Trigonal Cs3NaMo2O8 from first principles

The starting structure is a calculated one from the Open Quantum Materials Database.

Method
The geometry is from HSE06 (our DFT code, 420 eV cutoff) under symmetry constraints. Values from r2SCAN (our DFT code) follow a separate relaxation.

Computing times, on virtual CPUs of a shared AMD EPYC server
Method | k-points | One run
HSE06 (our DFT code) | 5×5×4 | 46 s on 4 CPUs
HSE06 (VASP) | 3×3×2 | not given
r2SCAN (our DFT code) | 5×5×4 | 35 s on 1 CPU
MS0 (VASP) | 5×5×4 | not given
revM06 (VASP) | 3×3×2 | not given
One run is the wall time to compute the 14-atom cell from scratch, at fixed geometry with those k-points, plus any analysis of its bands, orbitals and charges, which differs between methods. Semilocal runs correct the energies, forces and stresses of HSE06 (VASP) for a coarse k-mesh, and a single run's time leaves them out.

Properties
Method | Band gap (eV) | Formation energy (eV/atom) | Volume per atom (Å³)
HSE06 | 6.25 | −2.100 | 21.05
r2SCAN | 4.99 | −2.276 | 20.47

In HSE06 the gap is nearly direct; the valence edge is mainly O p. revM06 typically makes a semiconductor's gap 1.3 eV too wide. The hybrid revM06 in the program VASP disagrees on the band gap, giving 8.37 eV. mBJ in the program VASP has no result, as it failed a test of convergence.

Experiment
The measured lattice constant a is 6.34381 Å at 295 K (Smith et al., 2019), while HSE06 gives 6.407 Å. The measured lattice constant c is 8.21888 Å at 295 K (Smith et al., 2019), while HSE06 gives 8.289 Å. The measured volume per atom is 20.46 Å³ at 295 K (Smith et al., 2019), while HSE06 gives 21.05 Å³. The measured formation enthalpy is −2.22 eV/atom at 298 K (Smith et al., 2018; it is an enthalpy at finite temperature), while HSE06 gives −2.100 eV/atom.

Stability
At 0 K, PBEsol in the program VASP finds no imaginary vibration at the zone centre.

Structure
The crystal is trigonal (P-3m1). Its primitive cell in extended XYZ format, in Å:
14
Lattice="6.4068 0 0 -3.2034 5.5484 0 0 0 8.2892" pbc="T T T"
O 0 3.699 8.065
O 3.203 1.849 0.224
O -1.435 4.527 5.714
O 4.638 1.021 2.575
O 0 2.042 5.714
O 3.203 3.506 2.575
O 1.435 4.527 5.714
O 1.769 1.021 2.575
Na 0 0 4.145
Mo 0 3.699 6.325
Mo 3.203 1.849 1.964
Cs 0 0 0
Cs 0 3.699 2.702
Cs 3.203 1.849 5.587